Crystal record: CaFeOTe (Cmcm)

This crystal was built from CaFeOSe (Cmc21) by replacing Se by Te.

We optimised the atoms and lattice with plane-wave HSE06 in VASP, keeping the symmetry. For comparison we relaxed it with r2SCAN (VASP) and the machine-learned potential MACE-MPA-0.

Computing times, on virtual CPUs of a shared Intel Xeon server
Method | k-points | One run
HSE06 (VASP) | 2×2×2 | not given
r2SCAN (VASP) | 4×4×3 | not given
MACE-MPA-0 | n/a | under 1 s on 1 CPU
PBEsol+DMFT (w2dynamics) | 10×6×10 | 12 min on 8 CPUs
One run is the wall time to compute the 16-atom cell from scratch, at fixed geometry with those k-points, plus any analysis of its bands, orbitals and charges, which differs between methods. Semilocal runs correct the energies, forces and stresses of HSE06 (VASP) for a coarse k-mesh, and a single run's time leaves them out. DMFT's k-points and times are for primitive cells, which can have fewer atoms, and one run covers its bands and all the iterations of its loop.

Spin-orbit coupling is left out of the properties listed below, though the crystal holds Te. The HSE06 k-mesh is coarse, which can put its gap about 0.1 eV off. Bulk CaFeOTe was computed with one antiparallel order, which can lower its symmetry. At its relaxed geometry under PBEsol, the parallel order ends about 175 meV per magnetic atom higher, and no other order was tried.

The crystal is orthorhombic (Cmcm). Its 16-atom cell in extended XYZ format, in Å:
16
Lattice="0 0 6.1879 2.0382 -6.5836 0 8.1532 0 0" pbc="T T T"
O 2.038 -1.149 5.932
O 4.076 -5.434 2.838
O 6.115 -1.149 5.932
O 8.153 -5.434 2.838
Ca 2.038 -4.338 2.838
Ca 4.076 -2.246 5.932
Ca 6.115 -4.338 2.838
Ca 8.153 -2.246 5.932
Fe 2.038 0 4.385
Fe 2.038 0 1.291
Fe 6.115 0 4.385
Fe 6.115 0 1.291
Te 2.039 -4.87 5.932
Te 4.076 -1.713 2.838
Te 6.115 -4.87 5.932
Te 8.153 -1.713 2.838

Property | Method and value
Band gap (eV) | HSE06 gives 2.50, r2SCAN gives 1.38
Formation energy (eV/atom) | HSE06 gives −1.776, r2SCAN gives −1.659
Volume per atom (Å³) | HSE06 gives 20.76, r2SCAN gives 20.50, MACE-MPA-0 gives 21.02
Bulk modulus (GPa) | MACE-MPA-0 gives 56

In HSE06 the gap is indirect. PBEsol in the program VASP disagrees on the band gap, giving 0.46 eV. GAM typically makes a semiconductor's gap 0.7 eV too narrow. GAM in the program VASP disagrees on the band gap, giving 0.69 eV. Dynamical mean-field theory (PBEsol+DMFT in w2dynamics; U = 7.2 eV and J = 0.82 eV on Fe d; a static U of 8 eV on O p and 2 eV on Te p) describes the paramagnet at 600 K. Such results depend on U and J, and a gap is typically 0.6 eV off. The paramagnet is an insulator, whose states are 84% Fe d just below the gap and 33% just above. It has a gap of about 1.7 eV and unscreened d moments of up to 3.8 μB.

At 0 K, MACE-MPA-0 finds no imaginary vibration in a supercell of 64 atoms.